NiAl9 (P-6m2)

NiAl9 was derived from NiCu9 (P-6m2; itself made from Cu by substitution) by replacing Cu by Al.

How was it computed?
The geometry is from r2SCAN (VASP, 500 eV cutoff) under symmetry constraints. Values from the machine-learned potential MACE-MPA-0 follow a separate relaxation.

Computing times, on virtual CPUs of a shared Intel Xeon server
Method | k-points | One run
r2SCAN (VASP) | 14×14×2 | not given
r2SCAN (GPAW) | 14×14×2 | 16 min on 4 CPUs
LAK (VASP) | 14×14×2 | not given
MACE-MPA-0 | n/a | under 1 s on 1 CPU
One run is the wall time to compute the 10-atom cell from scratch, at fixed geometry with those k-points, plus any analysis of its bands, orbitals and charges, which differs between methods.

The properties listed below are for a state with no moment on Ni. The density of states is a broadened average over interpolated bands, and can be 20% or more from the value at the Fermi level itself.

Where are the atoms?
data_NiAl9
_symmetry_space_group_name_H-M 'P-6m2'
_symmetry_Int_Tables_number 187
_cell_length_a 2.803
_cell_length_b 2.803
_cell_length_c 22.308
_cell_angle_alpha 90
_cell_angle_beta 90
_cell_angle_gamma 120
loop_
_atom_site_label
_atom_site_fract_x
_atom_site_fract_y
_atom_site_fract_z
Ni1 0.6667 0.3333 0.5
Al1 0.6667 0.3333 0.3142
Al2 0 0 0.2094
Al3 0.6667 0.3333 0.1045
Al4 0 0 0
Al5 0 0 0.4178

What does the calculation predict?
Formation energy (eV/atom): r2SCAN gives −0.064, MACE-MPA-0 gives −0.078
Volume per atom (Å³): r2SCAN gives 15.18, MACE-MPA-0 gives 15.69
Bulk modulus (GPa): MACE-MPA-0 gives 81
Density of states at E_F (states/eV per atom): r2SCAN gives 0.36

It has no band gap in r2SCAN, and the states at the Fermi level are mainly Al p, Ni d and Al s.

What is known of its stability?
At 0 K, MACE-MPA-0 finds no imaginary vibration in a supercell of 40 atoms.